Relaxed structures: Ag5Se

In Ag5Se, every Ag atom was replaced by Li or Au. Each began in the structure of Ag5Se, and the atoms and the lattice relaxed within its symmetry.

Ag5Se (P-62m), relaxed in vdW-DF2 (VASP):
{"group": "P-62m", "cell": {"a": 5.387, "c": 5.012}, "sites": [["Ag", "2c", "1/3", "2/3", 0], ["Ag", "3g", 0, 0.3497, 0.5], ["Se", "1a", 0, 0, 0]]}

Li5Se (P-62m), unstable to distortion according to a learned potential, relaxed in PBEsol (our DFT code):
{"group": "P-62m", "cell": {"a": 5.182, "c": 4.363}, "sites": [["Li", "2c", "1/3", "2/3", 0], ["Li", "3g", 0, 0.2977, 0.5], ["Se", "1a", 0, 0, 0]]}

Li5Se (P-62m), unstable to distortion according to a learned potential, relaxed in vdW-DF2 (VASP):
{"group": "P-62m", "cell": {"a": 5.272, "c": 4.402}, "sites": [["Li", "2c", "1/3", "2/3", 0], ["Li", "3g", 0, 0.3004, 0.5], ["Se", "1a", 0, 0, 0]]}

Au5Se (P-62m), unstable to distortion according to a learned potential, relaxed in PBEsol (our DFT code):
{"group": "P-62m", "cell": {"a": 5.04, "c": 4.761}, "sites": [["Au", "2c", "1/3", "2/3", 0], ["Au", "3g", 0, 0.3388, 0.5], ["Se", "1a", 0, 0, 0]]}

Au5Se (P-62m), unstable to distortion according to a learned potential, relaxed in vdW-DF2 (VASP):
{"group": "P-62m", "cell": {"a": 5.407, "c": 5.028}, "sites": [["Au", "2c", "1/3", "2/3", 0], ["Au", "3g", 0, 0.3554, 0.5], ["Se", "1a", 0, 0, 0]]}

Li5Se (P-62m), held on the lattice of Ag5Se, relaxed in r2SCAN (our DFT code):
{"group": "P-62m", "cell": {"a": 5.126, "c": 4.767}, "sites": [["Li", "2c", "1/3", "2/3", 0], ["Li", "3g", 0, 0.304, 0.5], ["Se", "1a", 0, 0, 0]]}

Li5Se (P-62m), held on the lattice of Ag5Se, relaxed in PBEsol (our DFT code):
{"group": "P-62m", "cell": {"a": 5.047, "c": 4.697}, "sites": [["Li", "2c", "1/3", "2/3", 0], ["Li", "3g", 0, 0.3065, 0.5], ["Se", "1a", 0, 0, 0]]}

Li5Se (P-62m), held on the lattice of Ag5Se, relaxed in vdW-DF2 (VASP):
{"group": "P-62m", "cell": {"a": 5.389, "c": 5.011}, "sites": [["Li", "2c", "1/3", "2/3", 0], ["Li", "3g", 0, 0.3104, 0.5], ["Se", "1a", 0, 0, 0]]}
